Relaxed structures: MgSe

Films of MgSe with (11-20) faces were cut to different thicknesses. Each has the bulk's composition, and bare surfaces. The in-plane lattice was held at the bulk's, and all atoms relaxed.

The (11-20) surface of MgSe (P63mc), 4.2 Å film, relaxed in r2SCAN (VASP):
8
Lattice="6.8052 0 0 0 7.3022 0 0 0 15.1099" pbc="T T F"
Se 5.841 1.327 6.353
Se 2.438 5.975 6.353
Mg 3.552 0.756 7.164
Mg 0.15 6.546 7.164
Mg 0.15 2.895 7.946
Mg 3.552 4.407 7.946
Se 2.438 2.324 8.757
Se 5.841 4.978 8.757

The (11-20) surface of MgSe (P63mc), 4.2 Å film, relaxed in PW91 (SIESTA):
8
Lattice="6.909 0 0 0 7.4291 0 0 0 15.1099" pbc="T T F"
Se 5.932 1.334 6.302
Se 2.478 6.096 6.302
Mg 3.604 0.78 7.182
Mg 0.15 6.649 7.182
Mg 0.15 2.935 7.928
Mg 3.604 4.494 7.928
Se 2.478 2.381 8.808
Se 5.932 5.048 8.808

The (11-20) surface of MgSe (P63mc), 6.3 Å film, relaxed in r2SCAN (VASP):
12
Lattice="6.8052 0 0 0 7.3022 0 0 0 17.2197" pbc="T T F"
Se 5.957 1.348 6.387
Se 2.554 5.954 6.387
Mg 3.554 0.887 6.836
Mg 0.151 6.416 6.836
Se 2.493 2.387 8.61
Mg 6.666 2.421 8.61
Mg 3.263 4.881 8.61
Se 5.895 4.916 8.61
Mg 3.554 0.887 10.384
Mg 0.151 6.416 10.384
Se 5.957 1.348 10.833
Se 2.554 5.954 10.833

The (11-20) surface of MgSe (P63mc), 6.3 Å film, relaxed in PW91 (SIESTA):
12
Lattice="6.909 0 0 0 7.4291 0 0 0 17.2197" pbc="T T F"
Se 6.055 1.384 6.326
Se 2.6 6.046 6.326
Mg 3.61 0.895 6.813
Mg 0.155 6.534 6.813
Se 2.527 2.433 8.61
Mg 6.754 2.446 8.61
Mg 3.299 4.983 8.61
Se 5.982 4.996 8.61
Mg 3.61 0.895 10.407
Mg 0.155 6.534 10.407
Se 6.055 1.384 10.894
Se 2.6 6.046 10.894

The (11-20) surface of MgSe (P63mc), 8.4 Å film, relaxed in r2SCAN (VASP):
16
Lattice="6.8052 0 0 0 7.3022 0 0 0 19.3296" pbc="T T F"
Se 5.964 1.325 6.354
Se 2.562 5.977 6.354
Mg 3.601 0.854 6.96
Mg 0.198 6.449 6.96
Mg 6.714 2.454 8.489
Mg 3.311 4.849 8.489
Se 2.508 2.395 8.662
Se 5.91 4.907 8.662
Se 5.91 1.256 10.667
Se 2.508 6.046 10.667
Mg 3.311 1.197 10.841
Mg 6.714 6.105 10.841
Mg 0.198 2.798 12.37
Mg 3.601 4.505 12.37
Se 2.562 2.326 12.975
Se 5.964 4.976 12.975

The (11-20) surface of MgSe (P63mc), 8.4 Å film, relaxed in PW91 (SIESTA):
16
Lattice="6.909 0 0 0 7.4291 0 0 0 19.3296" pbc="T T F"
Se 6.058 1.356 6.272
Se 2.604 6.073 6.272
Mg 3.666 0.847 6.946
Mg 0.211 6.582 6.946
Mg 6.807 2.487 8.455
Mg 3.352 4.942 8.455
Se 2.542 2.44 8.658
Se 5.997 4.989 8.658
Se 5.997 1.275 10.672
Se 2.542 6.155 10.672
Mg 3.352 1.227 10.875
Mg 6.807 6.202 10.875
Mg 0.211 2.867 12.383
Mg 3.666 4.562 12.383
Se 2.604 2.358 13.057
Se 6.058 5.071 13.057

The (11-20) surface of MgSe (P63mc), 10.5 Å film, relaxed in r2SCAN (VASP):
20
Lattice="6.8052 0 0 0 7.3022 0 0 0 21.4394" pbc="T T F"
Se 5.992 1.335 6.375
Se 2.589 5.968 6.375
Mg 3.618 0.861 6.918
Mg 0.215 6.442 6.918
Mg 6.723 2.437 8.542
Mg 3.321 4.866 8.542
Se 2.517 2.41 8.603
Se 5.92 4.892 8.603
Mg 3.337 1.212 10.72
Se 5.929 1.243 10.72
Se 2.527 6.059 10.72
Mg 6.74 6.091 10.72
Se 2.517 2.41 12.836
Se 5.92 4.892 12.836
Mg 6.723 2.437 12.897
Mg 3.321 4.866 12.897
Mg 3.618 0.861 14.522
Mg 0.215 6.442 14.522
Se 5.992 1.335 15.064
Se 2.589 5.968 15.064

The (11-20) surface of MgSe (P63mc), 10.5 Å film, relaxed in PW91 (SIESTA):
20
Lattice="6.909 0 0 0 7.4291 0 0 0 21.4394" pbc="T T F"
Se 6.096 1.373 6.286
Se 2.642 6.056 6.286
Mg 3.695 0.85 6.886
Mg 0.24 6.579 6.886
Mg 6.814 2.472 8.507
Mg 3.36 4.957 8.507
Se 2.55 2.454 8.567
Se 6.004 4.976 8.567
Mg 3.367 1.243 10.72
Se 6.005 1.257 10.72
Se 2.551 6.172 10.72
Mg 6.822 6.186 10.72
Se 2.55 2.454 12.872
Mg 6.814 2.472 12.932
Mg 3.36 4.957 12.932
Se 6.004 4.976 12.872
Mg 3.695 0.85 14.553
Mg 0.24 6.579 14.553
Se 6.096 1.373 15.154
Se 2.642 6.056 15.154
